Relaxed structures: CuC2NH2Br

The amount of Te in a sheet of CuC2NH2Br was varied, by putting it in place of one Br atom in cells of 42 and 28 atoms. In each cell the atoms and the in-plane lattice relaxed.

A sheet of CuC2NH2Br, relaxed in r2SCAN:
14
Lattice="8.5461 -0.1808 0 -0.7991 3.7592 0 0 0 16.9659" pbc="T T F"
H 0.384 3.108 6.478
Br 3.491 2.672 6.616
H 6.466 2.496 6.74
C -0.15 3.401 7.374
C 7.044 2.978 7.519
Cu 3.28 0.676 8.07
N 1.372 0.244 8.335
N 6.375 3.334 8.631
Cu 4.467 2.902 8.896
C 0.703 0.6 9.447
C 7.897 0.178 9.592
H 1.281 1.082 10.226
Br 4.256 0.906 10.35
H 7.363 0.471 10.487

A sheet of CuC2NH2Br, relaxed in PBEsol:
14
Lattice="8.4298 -0.1039 0 -0.7548 3.7369 0 0 0 16.9659" pbc="T T F"
H 0.428 3.117 6.451
Br 3.487 2.687 6.628
H 6.381 2.547 6.731
C -0.11 3.399 7.362
C 6.97 3.031 7.518
Cu 3.252 0.712 8.062
N 1.368 0.268 8.324
N 6.307 3.365 8.642
Cu 4.423 2.921 8.904
C 0.705 0.602 9.447
C 7.785 0.234 9.603
H 1.294 1.086 10.235
Br 4.188 0.946 10.338
H 7.247 0.515 10.515

A sheet of CuC2NH2Br, relaxed in r2SCAN+D3(BJ)-ATM:
14
Lattice="8.5607 -0.3191 0 -0.8626 3.6981 0 0 0 16.9659" pbc="T T F"
H 0.318 2.946 6.512
Br 3.455 2.572 6.599
H 6.395 2.292 6.759
C -0.216 3.283 7.392
C 6.983 2.778 7.528
Cu 3.29 0.583 8.072
N 1.379 0.189 8.344
N 6.319 3.19 8.621
Cu 4.408 2.796 8.894
C 0.715 0.601 9.438
C 7.914 0.096 9.574
H 1.303 1.087 10.207
Br 4.243 0.807 10.367
H 7.381 0.433 10.454

A sheet of CuC2NH2Br, relaxed in HSE06:
14
Lattice="8.6273 -0.1725 0 -0.7992 3.9377 0 0 0 16.9659" pbc="T T F"
H 0.314 3.457 6.398
Br 3.518 2.805 6.656
H 6.49 2.811 6.715
C -0.188 3.675 7.333
C 7.095 3.235 7.508
Cu 3.32 0.725 8.01
N 1.351 0.269 8.306
N 6.477 3.496 8.66
Cu 4.508 3.041 8.956
C 0.734 0.53 9.458
C 8.016 0.09 9.633
H 1.338 0.955 10.251
Br 4.311 0.961 10.31
H 7.514 0.309 10.568

A sheet of CuC2NH2Br, relaxed in HISS:
14
Lattice="8.5871 -0.1387 0 -0.7804 3.9484 0 0 0 16.9659" pbc="T T F"
H 0.323 3.453 6.41
Br 3.525 2.83 6.671
H 6.477 2.818 6.745
C -0.174 3.677 7.338
C 7.078 3.258 7.524
Cu 3.3 0.745 7.983
N 1.334 0.281 8.296
N 6.473 3.528 8.67
Cu 4.506 3.065 8.983
C 0.729 0.552 9.442
C 7.981 0.132 9.628
H 1.329 0.992 10.221
Br 4.281 0.98 10.294
H 7.484 0.357 10.556

Te substituting for Br in a sheet of CuC2NH2Br, 16.7% Te, spin-polarized, relaxed in r2SCAN:
42
Lattice="6.8688 7.3263 0 -9.5231 4.1952 0 0 0 16.9659" pbc="T T F"
H 0.116 3.196 6.321
Te -6.012 6.833 6.282
H -1.494 10.704 6.565
H -2.35 2.867 6.69
H -2.911 6.589 6.737
H -0.418 6.913 6.679
Br -5.296 2.88 6.765
Br 2.543 6.554 6.781
H 5.558 6.174 6.895
C -0.359 3.479 7.252
C -2.008 11.094 7.436
C -1.713 3.296 7.455
C -1.013 7.236 7.525
C 6.16 6.712 7.619
C -2.38 7.059 7.557
Cu 2.376 4.197 7.849
Cu -6.255 4.973 7.926
N 0.436 4.009 8.198
N -8.127 4.442 8.325
Cu 1.563 8.259 8.303
N -0.349 7.815 8.54
N -2.308 3.642 8.609
Cu -5.069 7.114 8.608
N -3.123 7.461 8.603
N 5.517 7.191 8.7
Cu -4.211 3.232 8.962
Cu 3.613 6.815 9.007
C -0.159 4.363 9.349
C -8.767 4.917 9.407
C -0.599 0.532 9.592
C -1.514 4.181 9.55
C -2.461 8.035 9.621
C -1.089 8.209 9.59
H 0.478 4.794 10.112
H -8.164 5.455 10.129
Br 3.353 4.656 10.18
Br -5.224 5.075 10.244
H -0.557 8.671 10.413
H -1.11 0.919 10.465
H -1.99 4.469 10.48
H -3.056 8.359 10.466
Br 2.633 8.576 10.497

Te substituting for Br in a sheet of CuC2NH2Br, 16.7% Te, spin-polarized, relaxed in PBEsol:
42
Lattice="6.8883 7.3494 0 -9.3009 3.9748 0 0 0 16.9659" pbc="T T F"
H 0.224 3.216 6.314
Te -5.757 6.644 6.322
H -1.235 10.584 6.502
H -0.283 6.877 6.612
Br -5.107 2.775 6.721
H -2.258 2.82 6.67
H -2.786 6.46 6.743
H 5.591 6.182 6.842
Br 2.642 6.499 6.757
C -0.272 3.473 7.257
C -1.759 10.928 7.4
C -1.622 3.248 7.454
C -0.872 7.167 7.489
C 6.192 6.716 7.587
C -2.231 6.93 7.564
Cu 2.423 4.26 7.874
Cu -6.047 4.762 7.94
N 0.509 4.006 8.217
Cu 1.694 8.21 8.243
N -7.907 4.238 8.311
N -0.199 7.761 8.493
N -2.228 3.549 8.618
N -2.954 7.282 8.645
Cu -4.877 6.876 8.679
N 5.543 7.135 8.692
Cu -4.126 3.138 8.938
Cu 3.662 6.716 8.992
C -0.097 4.312 9.379
C -8.554 4.656 9.417
C -0.604 0.447 9.602
C -1.449 4.085 9.576
C -0.918 8.106 9.576
C -2.282 7.869 9.652
H 0.539 4.743 10.161
Br 3.36 4.651 10.218
H -7.951 5.183 10.164
Br -5.075 4.925 10.281
Br 2.712 8.509 10.435
H -0.368 8.581 10.396
H -1.128 0.794 10.499
H -1.941 4.34 10.52
H -2.869 8.156 10.53

Te substituting for Br in a sheet of CuC2NH2Br, 16.7% Te, spin-polarized, relaxed in HSE06:
42
Lattice="6.9871 7.7425 0 -9.4974 4.2557 0 0 0 16.9659" pbc="T T F"
H 0.1 3.605 6.261
Te -5.973 7.034 6.335
H -1.38 11.418 6.456
H -0.376 7.398 6.574
H -2.335 3.148 6.7
H -2.845 6.941 6.703
Br -5.247 2.976 6.796
H 5.667 6.717 6.821
Br 2.641 6.872 6.78
C -0.344 3.792 7.231
C -1.875 11.698 7.377
C -1.68 3.536 7.472
C -2.31 7.396 7.527
C -0.954 7.649 7.456
C 6.278 7.189 7.581
Cu 2.45 4.501 7.788
Cu -6.177 5.105 7.935
N 0.46 4.269 8.182
Cu 1.68 8.673 8.226
N -8.116 4.552 8.307
N -0.295 8.207 8.47
N -3.021 7.705 8.612
N -2.226 3.757 8.667
Cu -5.016 7.266 8.684
N 5.67 7.527 8.719
Cu -4.186 3.289 9.04
Cu 3.708 7.088 9.043
C -0.088 4.501 9.375
C -8.722 4.886 9.445
C -0.568 0.375 9.649
C -1.427 4.246 9.614
C -2.363 8.262 9.628
C -1.002 8.509 9.558
H 0.568 4.887 10.147
Br 3.457 4.889 10.16
H -8.111 5.361 10.204
Br -5.166 5.224 10.266
H -0.463 8.953 10.386
Br 2.747 8.957 10.446
H -2.942 8.516 10.507
H -1.062 0.653 10.572
H -1.871 4.437 10.583

Te substituting for Br in a sheet of CuC2NH2Br, 16.7% Te, spin-polarized, relaxed in HISS:
42
Lattice="6.9467 7.7504 0 -9.4483 4.2667 0 0 0 16.9659" pbc="T T F"
H 0.095 3.614 6.275
Te -5.98 7.044 6.34
H -1.373 11.398 6.48
H -0.385 7.367 6.587
H -2.319 3.139 6.733
H -2.839 6.902 6.72
Br -5.203 2.986 6.809
Br 2.643 6.891 6.789
H 5.638 6.686 6.862
C -0.34 3.804 7.241
C -1.864 11.694 7.391
C -1.667 3.538 7.492
C -2.312 7.375 7.531
C -0.963 7.631 7.457
C 6.248 7.174 7.605
Cu 2.446 4.547 7.774
Cu -6.135 5.095 7.917
N 0.456 4.293 8.179
Cu 1.657 8.685 8.209
N -8.074 4.56 8.301
N -0.319 8.211 8.456
N -3.018 7.705 8.602
N -2.197 3.767 8.682
Cu -5.02 7.283 8.692
N 5.652 7.533 8.732
Cu -4.157 3.299 9.072
Cu 3.686 7.093 9.073
C -0.077 4.532 9.366
C -8.668 4.917 9.429
C -1.019 8.53 9.532
C -0.555 0.393 9.643
C -1.406 4.27 9.615
C -2.373 8.28 9.604
H 0.577 4.928 10.126
Br 3.445 4.888 10.156
H -8.059 5.408 10.169
Br -5.142 5.241 10.254
H -0.486 8.991 10.347
Br 2.716 8.962 10.433
H -2.953 8.548 10.471
H -1.044 0.686 10.557
H -1.844 4.466 10.58

Te substituting for Br in a sheet of CuC2NH2Br, 25% Te, spin-polarized, relaxed in r2SCAN:
28
Lattice="8.6871 -0.3656 0 -1.7881 7.4585 0 0 0 16.9659" pbc="T T F"
Te 3.586 2.683 6.342
H -0.697 6.744 6.481
H 0.361 2.983 6.556
Br 2.46 6.326 6.734
H 6.556 2.297 6.775
H 5.516 6.037 6.762
C -0.182 3.305 7.438
C -1.213 7.062 7.379
C 6.114 6.512 7.531
C 7.145 2.753 7.562
Cu 3.181 0.791 7.911
Cu 2.499 4.194 8.027
N 1.324 0.191 8.329
N 0.542 3.891 8.405
N 5.465 6.916 8.638
Cu 4.488 2.84 8.725
N 6.476 3.143 8.66
Cu 3.549 6.519 8.953
C 0.679 0.577 9.443
C -0.122 4.279 9.503
C 8.005 0.032 9.593
C 7.2 3.719 9.631
H 1.281 1.039 10.216
Br 4.262 0.816 10.277
H 0.463 4.751 10.284
Br 3.499 4.516 10.362
H 7.487 0.354 10.489
H 6.663 4.029 10.519

Te substituting for Br in a sheet of CuC2NH2Br, 25% Te, spin-polarized, relaxed in PBEsol:
28
Lattice="8.5363 -0.2078 0 -1.6254 7.3673 0 0 0 16.9659" pbc="T T F"
Te 3.564 2.672 6.385
H 0.438 3.047 6.503
H -0.501 6.719 6.452
H 6.466 2.435 6.743
H 5.548 6.111 6.726
Br 2.592 6.309 6.689
C -0.116 3.33 7.407
C -1.031 7.007 7.366
C 7.067 2.882 7.546
C 6.146 6.583 7.515
Cu 3.188 0.784 7.976
Cu 2.522 4.249 8.037
N 1.334 0.217 8.333
N 0.601 3.917 8.383
N 5.489 6.946 8.633
N 6.401 3.212 8.668
Cu 4.459 2.844 8.762
Cu 3.583 6.539 8.912
C 0.679 0.565 9.457
C -0.06 4.246 9.505
C 7.854 0.149 9.601
C 7.12 3.784 9.649
Br 4.202 0.889 10.311
H 1.283 1.018 10.251
Br 3.492 4.562 10.337
H 0.53 4.719 10.299
H 7.323 0.445 10.512
H 6.579 4.049 10.563

Te substituting for Br in a sheet of CuC2NH2Br, 25% Te, spin-polarized, relaxed in r2SCAN+D3(BJ)-ATM:
28
Lattice="8.6739 -0.4415 0 -1.8559 7.3319 0 0 0 16.9659" pbc="T T F"
Te 3.566 2.596 6.341
H -0.769 6.554 6.498
H 0.33 2.861 6.583
Br 2.401 6.18 6.697
H 6.502 2.15 6.798
H 5.416 5.844 6.754
C -1.288 6.897 7.385
C -0.212 3.212 7.454
C 6.019 6.314 7.522
C 7.098 2.613 7.576
Cu 3.187 0.711 7.931
Cu 2.464 4.08 8.03
N 1.321 0.143 8.337
N 0.517 3.803 8.413
N 5.372 6.751 8.616
Cu 4.453 2.764 8.732
N 6.434 3.04 8.663
Cu 3.449 6.389 8.928
C 0.677 0.56 9.441
C -0.141 4.23 9.5
C 7.983 -0.02 9.575
C 7.163 3.623 9.626
H 1.284 1.016 10.213
Br 4.229 0.753 10.302
H 0.451 4.709 10.271
Br 3.455 4.405 10.372
H 7.464 0.327 10.461
H 6.626 3.963 10.503
